Relaxed structures: InAl3Sb4

Films of InAl3Sb4 with (11-20) faces were cut to different thicknesses. Each has the bulk's composition, and bare surfaces. Indices refer to the conventional cell of the ordered crystal (R3m). On the cubic axes of the simpler crystal in which Al and In aren't told apart, (11-20) is of the type {110}. The in-plane lattice was held at the bulk's, and all atoms relaxed.

InAl3Sb4 (R3m), relaxed in HSE06 (VASP):
{"group": "R3m", "cell": {"a": 4.427, "c": 43.428}, "sites": [["Al", "3a", 0, 0, 0.2482], ["Al", "3a", 0, 0, 0.5], ["Al", "3a", 0, 0, 0.752], ["In", "3a", 0, 0, 0.9996], ["Sb", "3a", 0, 0, 0.1866], ["Sb", "3a", 0, 0, 0.4384], ["Sb", "3a", 0, 0, 0.6907], ["Sb", "3a", 0, 0, 0.9345]]}

The (11-20) surface of InAl3Sb4 (R3m), 4.4 Å film, relaxed in HSE06 (VASP):
16
Lattice="14.6987 0.0028 0 -1.3347 7.5505 0 0 0 15.2116" pbc="T T F"
Sb 12.452 5.914 6.057
Sb 9.909 0.289 6.272
Sb 5.947 2.145 6.282
Sb 2.006 3.982 6.254
Al 7.48 0.252 7.341
In -0.618 3.985 7.311
Al 10.086 5.888 7.267
Al 3.52 2.094 7.357
In 0.049 0.21 7.901
Al 10.753 2.113 7.945
Al 6.813 4.027 7.871
Al 2.853 5.87 7.855
Sb 9.242 4.065 8.939
Sb 5.28 5.92 8.93
Sb 2.674 0.207 8.957
Sb 13.119 2.139 9.155

The (11-20) surface of InAl3Sb4 (R3m), 4.4 Å film, relaxed in PBEsol (VASP):
16
Lattice="14.6704 0.0001 0 -1.3335 7.5439 0 0 0 15.2116" pbc="T T F"
Sb 12.427 5.896 6.059
Sb 1.993 3.974 6.241
Sb 9.888 0.271 6.251
Sb 5.931 2.139 6.265
In -0.613 3.987 7.327
Al 10.07 5.885 7.296
Al 7.469 0.261 7.358
Al 3.515 2.105 7.377
Al 2.848 5.877 7.835
In 0.054 0.215 7.884
Al 10.737 2.113 7.916
Al 6.803 4.032 7.854
Sb 5.264 5.911 8.947
Sb 2.66 0.202 8.97
Sb 9.221 4.043 8.96
Sb 13.093 2.124 9.153

The (11-20) surface of InAl3Sb4 (R3m), 4.4 Å film, relaxed in r2SCAN (VASP):
16
Lattice="14.7265 0.0024 0 -1.3375 7.5661 0 0 0 15.2116" pbc="T T F"
Sb 12.476 5.927 6.051
Sb 9.93 0.295 6.275
Sb 5.957 2.149 6.287
Sb 2.007 3.982 6.256
Al 7.496 0.253 7.339
In -0.621 3.997 7.314
Al 10.108 5.904 7.263
Al 3.525 2.092 7.358
In 0.048 0.214 7.898
Al 10.777 2.121 7.948
Al 6.827 4.036 7.873
Al 2.856 5.875 7.854
Sb 9.261 4.078 8.937
Sb 5.288 5.932 8.925
Sb 2.675 0.199 8.956
Sb 13.145 2.144 9.16

The (11-20) surface of InAl3Sb4 (R3m), 6.6 Å film, relaxed in HSE06 (VASP):
24
Lattice="14.6987 0.0028 0 -1.3347 7.5505 0 0 0 17.4232" pbc="T T F"
Sb 12.554 6.202 6.099
Sb 9.997 0.494 6.289
Sb 6.064 2.374 6.308
Sb 2.172 4.266 6.282
In -0.584 3.985 6.83
Al 7.468 0.235 7.013
Al 3.524 2.106 7.021
Al 10.07 5.892 6.965
Sb 2.656 0.221 8.712
Al 10.479 1.616 8.712
Sb 13.117 2.148 8.712
Al 6.583 3.526 8.712
Sb 9.244 4.041 8.712
Al 2.635 5.38 8.712
Sb 5.285 5.913 8.712
In 13.182 7.246 8.712
Al 7.468 0.235 10.411
Al 3.524 2.106 10.402
Al 10.07 5.892 10.458
In -0.584 3.985 10.594
Sb 9.997 0.494 11.134
Sb 6.064 2.374 11.115
Sb 2.172 4.266 11.141
Sb 12.554 6.202 11.324

The (11-20) surface of InAl3Sb4 (R3m), 6.6 Å film, relaxed in PBEsol (VASP):
24
Lattice="14.6704 0.0001 0 -1.3335 7.5439 0 0 0 17.4232" pbc="T T F"
Sb 12.539 6.203 6.098
Sb 9.987 0.501 6.272
Sb 6.055 2.38 6.294
Sb 2.166 4.268 6.272
In -0.58 3.992 6.856
Al 7.463 0.249 7.041
Al 10.057 5.896 6.993
Al 3.52 2.115 7.051
Sb 2.642 0.201 8.712
Al 10.438 1.582 8.712
Sb 13.08 2.133 8.712
Al 6.555 3.498 8.712
Sb 9.219 4.018 8.712
Al 2.617 5.348 8.712
Sb 5.268 5.894 8.712
In 13.143 7.218 8.712
Al 7.463 0.249 10.382
Al 3.52 2.115 10.372
Al 10.057 5.896 10.43
In -0.58 3.992 10.567
Sb 6.055 2.38 11.13
Sb 9.987 0.501 11.151
Sb 2.166 4.268 11.152
Sb 12.539 6.203 11.325

The (11-20) surface of InAl3Sb4 (R3m), 6.6 Å film, relaxed in r2SCAN (VASP):
24
Lattice="14.7265 0.0024 0 -1.3375 7.5661 0 0 0 17.4232" pbc="T T F"
Sb 12.579 6.214 6.09
Sb 10.016 0.494 6.282
Sb 6.074 2.378 6.302
Sb 2.173 4.276 6.276
In -0.586 3.994 6.824
Al 7.482 0.236 7.006
Al 3.529 2.113 7.015
Al 10.089 5.903 6.955
Sb 2.661 0.224 8.712
Al 10.501 1.617 8.712
Sb 13.144 2.149 8.712
Al 6.598 3.535 8.712
Sb 9.267 4.051 8.712
Al 2.638 5.392 8.712
Sb 5.295 5.927 8.712
In 13.207 7.253 8.712
Al 7.482 0.236 10.417
Al 3.529 2.113 10.409
Al 10.089 5.903 10.468
In -0.586 3.994 10.599
Sb 10.016 0.494 11.142
Sb 6.074 2.378 11.121
Sb 2.173 4.276 11.148
Sb 12.579 6.214 11.333

The (11-20) surface of InAl3Sb4 (R3m), 8.8 Å film, relaxed in HSE06 (VASP):
32
Lattice="14.6987 0.0028 0 -1.3347 7.5505 0 0 0 19.6349" pbc="T T F"
Sb 12.534 6.172 5.983
Sb 9.99 0.49 6.29
Sb 6.074 2.379 6.289
Sb 2.178 4.28 6.27
In -0.562 4.07 6.937
Al 10.109 5.944 7.049
Al 7.491 0.298 7.145
Al 3.569 2.185 7.133
In 13.261 7.376 8.458
Al 10.545 1.726 8.604
Al 6.629 3.628 8.595
Al 2.664 5.489 8.613
Sb 2.695 0.305 8.778
Sb 13.168 2.222 8.79
Sb 9.274 4.109 8.778
Sb 5.309 5.98 8.815
Sb 5.976 2.204 10.82
Sb 12.501 5.998 10.845
Sb 9.941 0.334 10.856
Sb 2.028 4.081 10.857
Al 3.331 1.714 11.022
Al 9.878 5.501 11.031
Al 5.962 7.403 11.04
In 13.928 3.601 11.176
Al 6.824 4.074 12.489
Al 2.902 5.961 12.502
Al 10.776 2.168 12.585
In 0.106 0.295 12.698
Sb 9.323 4.266 13.345
Sb 5.406 6.154 13.346
Sb 2.846 0.505 13.365
Sb 13.201 2.396 13.652

The (11-20) surface of InAl3Sb4 (R3m), 8.8 Å film, relaxed in PBEsol (VASP):
32
Lattice="14.6704 0.0001 0 -1.3335 7.5439 0 0 0 19.6349" pbc="T T F"
Sb 12.516 6.168 5.979
Sb 9.975 0.49 6.274
Sb 6.064 2.379 6.271
Sb 2.171 4.276 6.259
In -0.557 4.084 6.972
Al 10.101 5.952 7.081
Al 7.484 0.315 7.181
Al 3.569 2.199 7.168
In 13.23 7.363 8.452
Al 10.519 1.709 8.598
Al 6.609 3.611 8.589
Al 2.647 5.468 8.611
Sb 2.683 0.293 8.785
Sb 13.141 2.215 8.804
Sb 9.253 4.094 8.786
Sb 5.291 5.963 8.824
Sb 9.92 0.322 10.849
Sb 5.958 2.191 10.81
Sb 12.475 5.987 10.831
Sb 2.016 4.065 10.85
Al 3.314 1.696 11.024
Al 9.852 5.481 11.037
Al 5.942 7.383 11.046
In 13.897 3.591 11.183
Al 6.818 4.087 12.454
Al 2.902 5.971 12.466
Al 10.768 2.18 12.553
In 0.11 0.312 12.662
Sb 2.837 0.504 13.376
Sb 9.308 4.262 13.361
Sb 5.397 6.151 13.364
Sb 13.183 2.396 13.656

The (11-20) surface of InAl3Sb4 (R3m), 8.8 Å film, relaxed in r2SCAN (VASP):
32
Lattice="14.7265 0.0024 0 -1.3375 7.5661 0 0 0 19.6349" pbc="T T F"
Sb 12.56 6.186 5.973
Sb 10.011 0.491 6.284
Sb 6.086 2.384 6.282
Sb 2.182 4.291 6.264
In -0.563 4.081 6.93
Al 10.128 5.953 7.031
Al 7.503 0.295 7.126
Al 3.573 2.188 7.114
In 13.285 7.387 8.458
Al 10.565 1.728 8.605
Al 6.641 3.634 8.597
Al 2.668 5.5 8.615
Sb 2.701 0.308 8.768
Sb 13.193 2.226 8.784
Sb 9.292 4.119 8.768
Sb 5.32 5.993 8.804
Sb 5.988 2.21 10.831
Sb 9.961 0.336 10.867
Sb 2.032 4.091 10.867
Sb 12.525 6.009 10.851
Al 3.336 1.717 11.02
Al 9.896 5.511 11.03
Al 5.973 7.418 11.038
In 13.954 3.604 11.177
Al 6.835 4.078 12.509
Al 2.904 5.971 12.521
Al 10.796 2.17 12.604
In 0.106 0.298 12.705
Sb 2.851 0.508 13.371
Sb 9.342 4.274 13.351
Sb 5.417 6.167 13.353
Sb 13.228 2.403 13.662

The (11-20) surface of InAl3Sb4 (R3m), 11.1 Å film, relaxed in HSE06 (VASP):
40
Lattice="14.6987 0.0028 0 -1.3347 7.5505 0 0 0 21.8465" pbc="T T F"
Sb 12.55 6.238 6.01
Sb 10.005 0.523 6.315
Sb 6.096 2.422 6.339
Sb 2.21 4.328 6.298
In -0.545 4.107 6.854
Al 10.117 5.965 7.036
Al 7.504 0.318 7.129
Al 3.581 2.213 7.121
In 13.269 7.388 8.524
Al 10.542 1.738 8.649
Sb 13.165 2.23 8.645
Sb 2.704 0.319 8.74
Al 6.632 3.641 8.671
Sb 9.276 4.118 8.746
Al 2.682 5.512 8.661
Sb 5.317 5.991 8.769
Sb 9.958 0.39 10.923
Al 3.342 1.77 10.923
Sb 6.001 2.271 10.923
In 13.986 3.65 10.923
Sb 2.078 4.157 10.923
Al 9.913 5.561 10.923
Sb 12.539 6.053 10.923
Al 5.978 7.456 10.923
Sb 2.704 0.319 13.107
Sb 9.276 4.118 13.101
Sb 5.317 5.991 13.077
Al 10.542 1.738 13.197
Sb 13.165 2.23 13.201
Al 6.632 3.641 13.175
Al 2.682 5.512 13.185
In 13.269 7.388 13.322
Al 7.504 0.318 14.718
Al 3.581 2.213 14.725
Al 10.117 5.965 14.811
In -0.545 4.107 14.992
Sb 10.005 0.523 15.531
Sb 6.096 2.422 15.508
Sb 2.21 4.328 15.549
Sb 12.55 6.238 15.836

The (11-20) surface of InAl3Sb4 (R3m), 11.1 Å film, relaxed in PBEsol (VASP):
40
Lattice="14.6704 0.0001 0 -1.3335 7.5439 0 0 0 21.8465" pbc="T T F"
Sb 12.535 6.242 6.012
Sb 9.998 0.528 6.303
Sb 6.089 2.424 6.328
Sb 2.207 4.327 6.29
In -0.537 4.124 6.885
Al 10.111 5.973 7.068
Al 7.504 0.336 7.163
Al 3.58 2.224 7.157
In 13.233 7.373 8.531
Al 10.516 1.723 8.65
Sb 13.137 2.226 8.648
Sb 2.688 0.305 8.741
Al 6.609 3.625 8.671
Sb 9.253 4.103 8.745
Al 2.667 5.494 8.662
Sb 5.3 5.977 8.768
Sb 9.938 0.381 10.923
Al 3.324 1.756 10.923
Sb 5.982 2.261 10.923
In 13.959 3.642 10.923
Sb 2.07 4.146 10.923
Al 9.888 5.545 10.923
Sb 12.513 6.042 10.923
Al 5.959 7.441 10.923
Sb 2.688 0.305 13.106
Sb 9.253 4.103 13.101
Sb 5.3 5.977 13.079
Al 10.516 1.723 13.197
Sb 13.137 2.226 13.198
Al 6.609 3.625 13.175
Al 2.667 5.494 13.185
In 13.233 7.373 13.316
Al 7.504 0.336 14.684
Al 3.58 2.224 14.69
Al 10.111 5.973 14.778
In -0.537 4.124 14.961
Sb 9.998 0.528 15.543
Sb 6.089 2.424 15.518
Sb 2.207 4.327 15.556
Sb 12.535 6.242 15.834

The (11-20) surface of InAl3Sb4 (R3m), 11.1 Å film, relaxed in r2SCAN (VASP):
40
Lattice="14.7265 0.0024 0 -1.3375 7.5661 0 0 0 21.8465" pbc="T T F"
Sb 12.576 6.25 5.997
Sb 10.024 0.523 6.302
Sb 6.108 2.426 6.327
Sb 2.214 4.338 6.287
In -0.544 4.118 6.85
Al 10.137 5.975 7.018
Al 7.518 0.318 7.111
Al 3.586 2.217 7.104
In 13.293 7.399 8.52
Al 10.561 1.742 8.644
Sb 13.188 2.233 8.638
Sb 2.71 0.322 8.73
Al 6.644 3.649 8.666
Sb 9.294 4.128 8.736
Al 2.686 5.524 8.657
Sb 5.328 6.006 8.76
Sb 9.977 0.39 10.923
Al 3.346 1.774 10.923
Sb 6.012 2.276 10.923
In 14.012 3.652 10.923
Sb 2.082 4.166 10.923
Al 9.931 5.571 10.923
Sb 12.562 6.062 10.923
Al 5.988 7.471 10.923
Sb 2.71 0.322 13.116
Sb 9.294 4.128 13.111
Sb 5.328 6.006 13.087
Al 10.561 1.742 13.203
Sb 13.188 2.233 13.208
Al 6.644 3.649 13.18
Al 2.686 5.524 13.189
In 13.293 7.399 13.326
Al 7.518 0.318 14.735
Al 3.586 2.217 14.742
Al 10.137 5.975 14.829
In -0.544 4.118 14.997
Sb 10.024 0.523 15.544
Sb 6.108 2.426 15.519
Sb 2.214 4.338 15.56
Sb 12.576 6.25 15.849
